Relaxed structures: Sn4S3Se4Te

One point defect at a time was put into Sn4S3Se4Te: S vacancy; Te-on-Sn antisite (next to 3 S and 3 Se); Se interstitial. The perfect cell has 24 atoms. Its lattice was held, and the atoms relaxed.

Sn4S3Se4Te (R3m), relaxed in r2SCAN:
{"group": "R3m", "cell": {"a": 7.767, "c": 18.517}, "sites": [["S", "9b", 0.0243, 0.5122, 0.3783], ["Se", "3a", 0, 0, 0.8776], ["Se", "9b", 0.1689, 0.3377, 0.2082], ["Sn", "3a", 0, 0, 0.6276], ["Sn", "9b", 0.1704, 0.3407, 0.4578], ["Te", "3a", 0, 0, 0.3618]]}

Sn4S3Se4Te (R3m), relaxed in PBEsol:
{"group": "R3m", "cell": {"a": 7.695, "c": 18.273}, "sites": [["S", "9b", 0.0201, 0.51, 0.3776], ["Se", "3a", 0, 0, 0.8796], ["Se", "9b", 0.0013, 0.5007, 0.8759], ["Sn", "3a", 0, 0, 0.6276], ["Sn", "9b", 0.1705, 0.3409, 0.4579], ["Te", "3a", 0, 0, 0.3586]]}

A neutral S vacancy in Sn4S3Se4Te (R3m), 24-atom cell, relaxed in r2SCAN:
23
Lattice="-7.7672 0 0 3.8836 -6.7266 0 3.8836 -2.2422 12.3449" pbc="T T T"
Te -4.04 -2.761 0.48
S -1.745 -5.583 0.759
S -0.075 -2.438 0.836
Sn 0.417 -6.758 2.055
Sn -1.925 -3.545 2.362
Sn 1.886 -3.131 2.511
Se 0.155 -4.524 3.846
Se -5.524 -0.893 3.773
Se -3.914 -4.482 3.979
Se -1.759 -1.355 3.966
Sn -3.773 -2.22 5.45
Te 3.828 -6.732 6.708
S 2.075 -3.21 6.948
S 0.006 -6.876 7.012
S -2.065 -3.323 7.092
Sn 3.809 -4.391 8.438
Sn 1.851 -7.893 8.491
Sn 5.829 -7.844 8.483
Se 1.755 -5.49 9.923
Se -2.125 -5.589 10.088
Se -3.951 -2.209 10.102
Se -0.036 -2.141 10.127
Sn 3.532 -6.543 11.483

A neutral S vacancy in Sn4S3Se4Te (R3m), 24-atom cell, relaxed in PBEsol:
23
Lattice="-7.6947 0 0 3.8474 -6.6638 0 3.8474 -2.2213 12.1823" pbc="T T T"
Te -3.923 -2.634 0.387
S -1.787 -5.531 0.744
S -0.029 -2.405 0.803
Sn 0.241 -6.702 2.12
Sn -1.895 -3.471 2.333
Sn 1.893 -3.133 2.442
Se 0.127 -4.48 3.847
Se -5.595 -0.901 3.776
Se -3.88 -4.472 3.924
Se -1.741 -1.257 3.91
Sn -3.756 -2.199 5.397
Te 3.813 -6.673 6.555
S 2.033 -3.211 6.841
S 0.009 -6.781 6.898
S -2.008 -3.316 6.948
Sn 3.795 -4.364 8.321
Sn 1.855 -7.828 8.371
Sn 5.792 -7.782 8.378
Se 1.721 -5.421 9.808
Se -2.035 -5.533 9.983
Se -3.884 -2.219 9.999
Se -0.004 -2.181 10.036
Sn 3.526 -6.504 11.314

A neutral Te-on-Sn antisite (next to 3 S and 3 Se) in Sn4S3Se4Te (R3m), 24-atom cell, relaxed in r2SCAN:
{"group": "R3m", "cell": {"a": 7.767, "c": 37.035}, "sites": [["S", "9b", 0.1749, 0.3498, 0.0245], ["S", "9b", 0.1785, 0.3571, 0.522], ["Se", "3a", 0, 0, 0.4395], ["Se", "3a", 0, 0, 0.9382], ["Se", "9b", 0.0036, 0.5018, 0.4379], ["Se", "9b", 0.1693, 0.3387, 0.2687], ["Sn", "3a", 0, 0, 0.8138], ["Sn", "9b", 0.0069, 0.5034, 0.0631], ["Sn", "9b", 0.0078, 0.5039, 0.5615], ["Te", "3a", 0, 0, 0.1804], ["Te", "3a", 0, 0, 0.3135], ["Te", "3a", 0, 0, 0.6815]]}

A neutral Te-on-Sn antisite (next to 3 S and 3 Se) in Sn4S3Se4Te (R3m), 24-atom cell, relaxed in PBEsol:
{"group": "R3m", "cell": {"a": 7.695, "c": 36.547}, "sites": [["S", "9b", 0.1731, 0.3463, 0.0237], ["S", "9b", 0.1764, 0.3528, 0.5218], ["Se", "3a", 0, 0, 0.4403], ["Se", "3a", 0, 0, 0.9394], ["Se", "9b", 0.1679, 0.3358, 0.7716], ["Se", "9b", 0.1725, 0.3451, 0.2695], ["Sn", "3a", 0, 0, 0.8139], ["Sn", "9b", 0.0068, 0.5034, 0.063], ["Sn", "9b", 0.008, 0.504, 0.5618], ["Te", "3a", 0, 0, 0.1791], ["Te", "3a", 0, 0, 0.3135], ["Te", "3a", 0, 0, 0.6799]]}

A neutral Se interstitial in Sn4S3Se4Te (R3m), 24-atom cell, relaxed in r2SCAN:
{"group": "R3m", "cell": {"a": 7.767, "c": 37.035}, "sites": [["S", "9b", 0.1749, 0.3498, 0.0211], ["S", "9b", 0.1765, 0.353, 0.5235], ["Se", "3a", 0, 0, 0.0655], ["Se", "3a", 0, 0, 0.4378], ["Se", "3a", 0, 0, 0.9397], ["Se", "9b", 0.1672, 0.3344, 0.2707], ["Se", "9b", 0.1678, 0.3356, 0.7704], ["Sn", "3a", 0, 0, 0.3113], ["Sn", "3a", 0, 0, 0.8182], ["Sn", "9b", 0.0069, 0.5035, 0.5631], ["Sn", "9b", 0.0091, 0.5045, 0.0605], ["Te", "3a", 0, 0, 0.1811], ["Te", "3a", 0, 0, 0.6793]]}

A neutral Se interstitial in Sn4S3Se4Te (R3m), 24-atom cell, relaxed in PBEsol:
{"group": "R3m", "cell": {"a": 7.695, "c": 36.547}, "sites": [["S", "9b", 0.1715, 0.3429, 0.021], ["S", "9b", 0.1742, 0.3484, 0.5231], ["Se", "3a", 0, 0, 0.0634], ["Se", "3a", 0, 0, 0.4386], ["Se", "3a", 0, 0, 0.9407], ["Se", "9b", 0.1704, 0.3407, 0.771], ["Se", "9b", 0.1705, 0.341, 0.2713], ["Sn", "3a", 0, 0, 0.3111], ["Sn", "3a", 0, 0, 0.818], ["Sn", "9b", 0.0069, 0.5034, 0.5631], ["Sn", "9b", 0.0072, 0.5036, 0.0608], ["Te", "3a", 0, 0, 0.1798], ["Te", "3a", 0, 0, 0.6778]]}
